Relaxed structures: SnSi4C5

In SnSi4C5, every Sn atom was replaced by Ti, Ge or Pb. Each began in the structure of SnSi4C5, and the atoms and the lattice relaxed within its symmetry.

TiSi4C5 (R3m), relaxed in PBE (VASP):
{"group": "R3m", "cell": {"a": 3.13, "c": 38.949}, "sites": [["C", "3a", 0, 0, 0.1375], ["C", "3a", 0, 0, 0.396], ["C", "3a", 0, 0, 0.6], ["C", "3a", 0, 0, 0.8686], ["C", "3a", 0, 0, 0.9983], ["Si", "3a", 0, 0, 0.0475], ["Si", "3a", 0, 0, 0.1859], ["Si", "3a", 0, 0, 0.6491], ["Si", "3a", 0, 0, 0.9176], ["Ti", "3a", 0, 0, 0.4494]]}

PbSi4C5 (R3m), relaxed in PBE (VASP):
{"group": "R3m", "cell": {"a": 3.218, "c": 39.999}, "sites": [["C", "3a", 0, 0, 0.1428], ["C", "3a", 0, 0, 0.3916], ["C", "3a", 0, 0, 0.6001], ["C", "3a", 0, 0, 0.8707], ["C", "3a", 0, 0, 0.9966], ["Pb", "3a", 0, 0, 0.4496], ["Si", "3a", 0, 0, 0.0441], ["Si", "3a", 0, 0, 0.1887], ["Si", "3a", 0, 0, 0.6477], ["Si", "3a", 0, 0, 0.9181]]}

GeSi4C5 (R3m), held on the lattice of SnSi4C5, relaxed in PBE (VASP):
{"group": "R3m", "cell": {"a": 3.194, "c": 39.411}, "sites": [["C", "3a", 0, 0, 0.0008], ["C", "3a", 0, 0, 0.1325], ["C", "3a", 0, 0, 0.4002], ["C", "3a", 0, 0, 0.6021], ["C", "3a", 0, 0, 0.8644], ["Ge", "3a", 0, 0, 0.5496], ["Si", "3a", 0, 0, 0.0831], ["Si", "3a", 0, 0, 0.3506], ["Si", "3a", 0, 0, 0.8155], ["Si", "3a", 0, 0, 0.9513]]}
